Relaxed structures: Mo4GaTe8

Biaxial strain was applied to Mo4GaTe8 in the (001) plane. Positive strain is tensile. Indices refer to the conventional cell of the ordered crystal (F-43m). The atoms and the rest of the lattice relaxed, so that the only stress is the imposed one.

Mo4GaTe8 (F-43m), -1% biaxial strain in the (001) plane, spin-polarized, relaxed in PBE (GPAW):
{"group": "I-4m2", "cell": {"a": 7.686, "c": 11.058}, "sites": [["Ga", "2c", 0, 0.5, 0.25], ["Mo", "8i", 0, 0.3025, 0.8481], ["Te", "8i", 0, 0.2233, 0.1096], ["Te", "8i", 0, 0.2236, 0.6149]]}

Mo4GaTe8 (F-43m), +1% biaxial strain in the (001) plane, spin-polarized, relaxed in PBE (GPAW):
{"group": "I-4m2", "cell": {"a": 7.841, "c": 10.896}, "sites": [["Ga", "2c", 0, 0.5, 0.25], ["Mo", "8i", 0, 0.3037, 0.8484], ["Te", "8i", 0, 0.2204, 0.1123], ["Te", "8i", 0, 0.23, 0.6113]]}

Mo4GaTe8 (F-43m), +2% biaxial strain in the (001) plane, spin-polarized, relaxed in PBE (GPAW):
{"group": "I-4m2", "cell": {"a": 7.919, "c": 10.806}, "sites": [["Ga", "2c", 0, 0.5, 0.25], ["Mo", "8i", 0, 0.3041, 0.8481], ["Te", "8i", 0, 0.2189, 0.1137], ["Te", "8i", 0, 0.2338, 0.6089]]}

Mo4GaTe8 (F-43m), +2% biaxial strain in the (001) plane, other dimensions held, spin-polarized, relaxed in PBE (GPAW):
{"group": "I-4m2", "cell": {"a": 7.919, "c": 10.98}, "sites": [["Ga", "2c", 0, 0.5, 0.25], ["Mo", "8i", 0, 0.3045, 0.848], ["Te", "8i", 0, 0.2202, 0.1122], ["Te", "8i", 0, 0.2326, 0.6121]]}
